Relaxed structures: BAl2As2Sb

Films of BAl2As2Sb with (100) faces were cut to different thicknesses. Each has the bulk's composition, and bare surfaces. Indices refer to the conventional cell of the ordered crystal (Imm2). The in-plane lattice was held at the bulk's, and all atoms relaxed.

The (100) surface of BAl2As2Sb (Imm2), 3.9 Å film, relaxed in PBEsol (Quantum ESPRESSO):
12
Lattice="11.6756 0 0 0 5.6154 0 0 0 14.9448" pbc="T T F"
Sb 0 4.301 6.158
As 4.154 3.824 6.39
As 7.522 3.824 6.39
Al 2.022 3.01 7.252
Al 9.654 3.01 7.252
B 5.838 3.087 7.26
Al 3.816 0.203 7.693
Al 7.86 0.203 7.693
B 0 0.28 7.685
As 1.684 1.017 8.554
As 9.992 1.017 8.554
Sb 5.838 1.493 8.787

The (100) surface of BAl2As2Sb (Imm2), 5.8 Å film, relaxed in PBEsol (Quantum ESPRESSO):
18
Lattice="11.6756 0 0 0 5.6154 0 0 0 16.8897" pbc="T T F"
As 4.162 4.064 6.262
As 7.514 4.064 6.262
Sb 0 4.546 6.329
Al 2.067 2.968 6.89
Al 9.608 2.968 6.89
B 5.838 3.143 6.927
As 1.796 1.05 8.445
As 9.88 1.05 8.445
Sb 5.838 1.48 8.445
Al 3.861 5.263 8.445
Al 7.815 5.263 8.445
B 0 5.563 8.445
Al 2.067 2.968 10
Al 9.608 2.968 10
B 5.838 3.143 9.963
As 4.162 4.064 10.627
As 7.514 4.064 10.627
Sb 0 4.546 10.561

The (100) surface of BAl2As2Sb (Imm2), 7.8 Å film, relaxed in PBEsol (Quantum ESPRESSO):
24
Lattice="11.6756 0 0 0 5.6154 0 0 0 18.8345" pbc="T T F"
As 4.185 4.07 6.285
As 7.491 4.07 6.285
Sb 0 4.563 6.298
Al 2.068 3.052 6.98
Al 9.608 3.052 6.98
B 5.838 3.162 7.028
B 0 0.03 8.349
As 1.783 1.113 8.426
As 9.893 1.113 8.426
Al 3.852 5.367 8.372
Al 7.824 5.367 8.372
Sb 5.838 1.542 8.565
Sb 0 4.349 10.27
As 4.055 3.92 10.409
As 7.621 3.92 10.409
Al 1.986 2.559 10.463
Al 9.69 2.559 10.463
B 5.838 2.837 10.486
B 0 0.355 11.807
Al 3.77 0.244 11.855
Al 7.906 0.244 11.855
As 1.653 1.263 12.549
As 10.023 1.263 12.549
Sb 5.838 1.756 12.536
